Crystal record: Nd2Fe3MnSi4 (P-4m2)

The starting structure is Materials Project mp-1220437.

VASP relaxed the atoms and the lattice in PBE, with PBE PAW potentials (Si, Mn_pv, Fe_pv, Nd_3), a 520 eV cutoff, Gaussian smearing of 0.1 eV and 7×7×3 k-points along the computed cell's own vectors. The spins are collinear and spin–orbit coupling is left out, so no moment has an orbital part. An atom's moment is the part within a sphere round it, so the atoms' moments needn't add up to the cell's. In a test, such moments on V to Ni lay typically 0.2 to 0.4 μB from measured ordered moments. In a test, a search of spin orders like the one below ended with antiparallel spins for three in four known antiferromagnets, and with parallel ones for seven in eight ferromagnets.

Computing times, on virtual CPUs of a shared Intel Xeon server
Method | k-points | Work | Runs | Total CPU time
PBE (VASP) | 7×7×3 | 1 cell of 10 atoms, relaxed | 5 | 3.9 h
A total includes any relaxation, mostly from another method's geometry, and further runs for band edges, spin states, other properties or references, whose cells and meshes can differ.

The 4f electrons of Nd are frozen in the core, as in Nd³⁺, so no computed moment includes theirs. By Hund's rules the free ion has 3.27 μB, from spin and orbit together, and a crystal's field can lower that. The PBE formation energy is against the pure elements, each relaxed by the same method, and has no fitted corrections. In a test on known compounds, such values lay typically 0.05 eV per atom from measured enthalpies, and over 0.18 in one case of ten. It doesn't show whether the crystal is stable against other compounds.

Net spin moment of the 10-atom cell, without the 4f electrons of Nd: PBE gives 2.42 μB
Formation energy: PBE gives −0.605 eV/atom
Volume: PBE gives 15.97 Å³ per atom

In PBE the state given has antiparallel spins that don't cancel, and no gap or one of under 0.1 eV. Its spins started with sizes of 4 μB on Mn and 3 μB on Fe. The crystal was first relaxed from a start with parallel spins, and two other patterns of signs were then tried at that geometry. The first state is the one given. The nearest other had antiparallel spins that cancel, and lay 2 meV per atom of Fe or Mn above it. So small a difference leaves the true order open. The relaxation kept the symmetry of the atoms and their starting spins. Any distortions of under 0.02 Å were then averaged out.

The crystal is tetragonal, P-4m2 (No. 115), with a = 3.988 Å, c = 10.042 Å. These and the sites are of the conventional cell, and the computed one has 10 atoms.

Element | Site | Position | Spin moment in PBE, without the 4f electrons of Nd (μB)
Si | 2g | 1/2, 0, 0.1251 | −0.06
Si | 2g | 1/2, 0, 0.3910 | 0.01
Mn | 1b | 1/2, 1/2, 0 | 2.26
Fe | 1d | 0, 0, 1/2 | 0.00
Fe | 1a | 0, 0, 0 | 0.69
Fe | 1c | 1/2, 1/2, 1/2 | −0.40
Nd | 2g | 0, 1/2, 0.2572 | −0.01